Relaxed structures: Ta2Nb3C5

A uniaxial stress strained Ta2Nb3C5 along [100]. Positive strain is tensile. Indices refer to the conventional cell of the ordered crystal (Immm). On the cubic axes of the simpler crystal in which Nb and Ta aren't told apart, [100] is of the type <110>. The atoms and the rest of the lattice relaxed, so that the only stress is the imposed one.

Ta2Nb3C5 (Immm), relaxed in revPBE (SIESTA):
{"group": "Immm", "cell": {"a": 3.176, "b": 4.499, "c": 15.891}, "sites": [["C", "2a", 0, 0, 0], ["C", "4i", 0, 0, 0.1985], ["C", "4i", 0, 0, 0.3998], ["Nb", "2d", 0, 0.5, 0], ["Nb", "4j", 0, 0.5, 0.2007], ["Ta", "4j", 0, 0.5, 0.4]]}

Ta2Nb3C5 (Immm), -1.5% uniaxial strain along [100], relaxed in r2SCAN (VASP):
{"group": "Immm", "cell": {"a": 3.114, "b": 4.487, "c": 15.909}, "sites": [["C", "2a", 0, 0, 0], ["C", "4i", 0, 0, 0.1986], ["C", "4i", 0, 0, 0.3998], ["Nb", "2d", 0, 0.5, 0], ["Nb", "4j", 0, 0.5, 0.2007], ["Ta", "4j", 0, 0.5, 0.4]]}

Ta2Nb3C5 (Immm), -1.5% uniaxial strain along [100], relaxed in PBEsol (VASP):
{"group": "Immm", "cell": {"a": 3.094, "b": 4.456, "c": 15.812}, "sites": [["C", "2a", 0, 0, 0], ["C", "4i", 0, 0, 0.199], ["C", "4i", 0, 0, 0.3998], ["Nb", "2d", 0, 0.5, 0], ["Nb", "4j", 0, 0.5, 0.2006], ["Ta", "4j", 0, 0.5, 0.4001]]}

Ta2Nb3C5 (Immm), -1.5% uniaxial strain along [100], relaxed in revPBE (SIESTA):
{"group": "Immm", "cell": {"a": 3.128, "b": 4.505, "c": 15.984}, "sites": [["C", "2a", 0, 0, 0], ["C", "4i", 0, 0, 0.1985], ["C", "4i", 0, 0, 0.3997], ["Nb", "2d", 0, 0.5, 0], ["Nb", "4j", 0, 0.5, 0.2008], ["Ta", "4j", 0, 0.5, 0.4001]]}

Ta2Nb3C5 (Immm), -0.75% uniaxial strain along [100], relaxed in r2SCAN (VASP):
{"group": "Immm", "cell": {"a": 3.138, "b": 4.484, "c": 15.864}, "sites": [["C", "2a", 0, 0, 0], ["C", "4i", 0, 0, 0.1986], ["C", "4i", 0, 0, 0.3998], ["Nb", "2d", 0, 0.5, 0], ["Nb", "4j", 0, 0.5, 0.2007], ["Ta", "4j", 0, 0.5, 0.4]]}

Ta2Nb3C5 (Immm), -0.75% uniaxial strain along [100], relaxed in PBEsol (VASP):
{"group": "Immm", "cell": {"a": 3.118, "b": 4.454, "c": 15.762}, "sites": [["C", "2a", 0, 0, 0], ["C", "4i", 0, 0, 0.199], ["C", "4i", 0, 0, 0.3998], ["Nb", "2d", 0, 0.5, 0], ["Nb", "4j", 0, 0.5, 0.2006], ["Ta", "4j", 0, 0.5, 0.4001]]}

Ta2Nb3C5 (Immm), -0.75% uniaxial strain along [100], relaxed in revPBE (SIESTA):
{"group": "Immm", "cell": {"a": 3.152, "b": 4.502, "c": 15.936}, "sites": [["C", "2a", 0, 0, 0], ["C", "4i", 0, 0, 0.1985], ["C", "4i", 0, 0, 0.3998], ["Nb", "2d", 0, 0.5, 0], ["Nb", "4j", 0, 0.5, 0.2008], ["Ta", "4j", 0, 0.5, 0.4]]}

Ta2Nb3C5 (Immm), +0.75% uniaxial strain along [100], relaxed in r2SCAN (VASP):
{"group": "Immm", "cell": {"a": 3.186, "b": 4.477, "c": 15.779}, "sites": [["C", "2a", 0, 0, 0], ["C", "4i", 0, 0, 0.1986], ["C", "4i", 0, 0, 0.3998], ["Nb", "2d", 0, 0.5, 0], ["Nb", "4j", 0, 0.5, 0.2007], ["Ta", "4j", 0, 0.5, 0.4]]}

Ta2Nb3C5 (Immm), +0.75% uniaxial strain along [100], relaxed in PBEsol (VASP):
{"group": "Immm", "cell": {"a": 3.165, "b": 4.449, "c": 15.67}, "sites": [["C", "2a", 0, 0, 0], ["C", "4i", 0, 0, 0.1989], ["C", "4i", 0, 0, 0.3998], ["Nb", "2d", 0, 0.5, 0], ["Nb", "4j", 0, 0.5, 0.2006], ["Ta", "4j", 0, 0.5, 0.4]]}

Ta2Nb3C5 (Immm), +0.75% uniaxial strain along [100], relaxed in revPBE (SIESTA):
{"group": "Immm", "cell": {"a": 3.2, "b": 4.496, "c": 15.847}, "sites": [["C", "2a", 0, 0, 0], ["C", "4i", 0, 0, 0.1985], ["C", "4i", 0, 0, 0.3998], ["Nb", "2d", 0, 0.5, 0], ["Nb", "4j", 0, 0.5, 0.2008], ["Ta", "4j", 0, 0.5, 0.4]]}

Ta2Nb3C5 (Immm), +1.5% uniaxial strain along [100], relaxed in r2SCAN (VASP):
{"group": "Immm", "cell": {"a": 3.209, "b": 4.474, "c": 15.739}, "sites": [["C", "2a", 0, 0, 0], ["C", "4i", 0, 0, 0.1985], ["C", "4i", 0, 0, 0.3998], ["Nb", "2d", 0, 0.5, 0], ["Nb", "4j", 0, 0.5, 0.2007], ["Ta", "4j", 0, 0.5, 0.4]]}

Ta2Nb3C5 (Immm), +1.5% uniaxial strain along [100], relaxed in PBEsol (VASP):
{"group": "Immm", "cell": {"a": 3.189, "b": 4.445, "c": 15.626}, "sites": [["C", "2a", 0, 0, 0], ["C", "4i", 0, 0, 0.1989], ["C", "4i", 0, 0, 0.3998], ["Nb", "2d", 0, 0.5, 0], ["Nb", "4j", 0, 0.5, 0.2006], ["Ta", "4j", 0, 0.5, 0.4]]}

Ta2Nb3C5 (Immm), +1.5% uniaxial strain along [100], relaxed in revPBE (SIESTA):
{"group": "Immm", "cell": {"a": 3.223, "b": 4.492, "c": 15.807}, "sites": [["C", "2a", 0, 0, 0], ["C", "4i", 0, 0, 0.1985], ["C", "4i", 0, 0, 0.3998], ["Nb", "2d", 0, 0.5, 0], ["Nb", "4j", 0, 0.5, 0.2007], ["Ta", "4j", 0, 0.5, 0.4]]}

Ta2Nb3C5 (Immm), +1.5% uniaxial strain along [100], other dimensions held, relaxed in r2SCAN (VASP):
{"group": "Immm", "cell": {"a": 3.209, "b": 4.481, "c": 15.82}, "sites": [["C", "2a", 0, 0, 0], ["C", "4i", 0, 0, 0.1985], ["C", "4i", 0, 0, 0.3998], ["Nb", "2d", 0, 0.5, 0], ["Nb", "4j", 0, 0.5, 0.2007], ["Ta", "4j", 0, 0.5, 0.4]]}

Ta2Nb3C5 (Immm), +1.5% uniaxial strain along [100], other dimensions held, relaxed in PBEsol (VASP):
{"group": "Immm", "cell": {"a": 3.189, "b": 4.451, "c": 15.714}, "sites": [["C", "2a", 0, 0, 0], ["C", "4i", 0, 0, 0.1989], ["C", "4i", 0, 0, 0.3998], ["Nb", "2d", 0, 0.5, 0], ["Nb", "4j", 0, 0.5, 0.2006], ["Ta", "4j", 0, 0.5, 0.4]]}

Ta2Nb3C5 (Immm), +1.5% uniaxial strain along [100], other dimensions held, relaxed in revPBE (SIESTA):
{"group": "Immm", "cell": {"a": 3.223, "b": 4.499, "c": 15.89}, "sites": [["C", "2a", 0, 0, 0], ["C", "4i", 0, 0, 0.1984], ["C", "4i", 0, 0, 0.3998], ["Nb", "2d", 0, 0.5, 0], ["Nb", "4j", 0, 0.5, 0.2008], ["Ta", "4j", 0, 0.5, 0.4]]}
